Relaxed structures: BaZrO3

Biaxial strain was applied to BaZrO3 in the (110) plane. Positive strain is tensile. The atoms and the rest of the lattice relaxed, so that the only stress is the imposed one.

BaZrO3 (Pm-3m), relaxed in PW91 (Quantum ESPRESSO):
{"group": "Pm-3m", "cell": {"a": 4.228}, "sites": [["Ba", "1a", 0, 0, 0], ["O", "3c", 0, 0.5, 0.5], ["Zr", "1b", 0.5, 0.5, 0.5]]}

BaZrO3 (Pm-3m), +0.8% biaxial strain in the (110) plane, relaxed in PBE (VASP):
{"group": "Cmmm", "cell": {"a": 5.948, "b": 6.027, "c": 4.262}, "sites": [["Ba", "2a", 0, 0, 0], ["O", "2b", 0, 0.5, 0], ["O", "4f", 0.25, 0.25, 0.5], ["Zr", "2c", 0, 0.5, 0.5]]}

BaZrO3 (Pm-3m), +0.8% biaxial strain in the (110) plane, relaxed in PW91 (Quantum ESPRESSO):
{"group": "Cmmm", "cell": {"a": 5.947, "b": 6.027, "c": 4.261}, "sites": [["Ba", "2a", 0, 0, 0], ["O", "2b", 0, 0.5, 0], ["O", "4f", 0.25, 0.25, 0.5], ["Zr", "2c", 0, 0.5, 0.5]]}

BaZrO3 (Pm-3m), +1.6% biaxial strain in the (110) plane, relaxed in PBE (VASP):
{"group": "Cmmm", "cell": {"a": 5.916, "b": 6.075, "c": 4.296}, "sites": [["Ba", "2a", 0, 0, 0], ["O", "2b", 0, 0.5, 0], ["O", "4f", 0.25, 0.25, 0.5], ["Zr", "2c", 0, 0.5, 0.5]]}

BaZrO3 (Pm-3m), +1.6% biaxial strain in the (110) plane, relaxed in PW91 (Quantum ESPRESSO):
{"group": "Cmmm", "cell": {"a": 5.916, "b": 6.074, "c": 4.295}, "sites": [["Ba", "2a", 0, 0, 0], ["O", "2b", 0, 0.5, 0], ["O", "4f", 0.25, 0.25, 0.5], ["Zr", "2c", 0, 0.5, 0.5]]}

BaZrO3 (Pm-3m), +2.4% biaxial strain in the (110) plane, relaxed in PW91 (Quantum ESPRESSO):
{"group": "Cmmm", "cell": {"a": 5.884, "b": 6.122, "c": 4.329}, "sites": [["Ba", "2a", 0, 0, 0], ["O", "2b", 0, 0.5, 0], ["O", "4f", 0.25, 0.25, 0.5], ["Zr", "2c", 0, 0.5, 0.5]]}

BaZrO3 (Pm-3m), +2.4% biaxial strain in the (110) plane, other dimensions held, relaxed in PW91 (Quantum ESPRESSO):
{"group": "Cmmm", "cell": {"a": 5.979, "b": 6.122, "c": 4.329}, "sites": [["Ba", "2a", 0, 0, 0], ["O", "2b", 0, 0.5, 0], ["O", "4f", 0.25, 0.25, 0.5], ["Zr", "2c", 0, 0.5, 0.5]]}
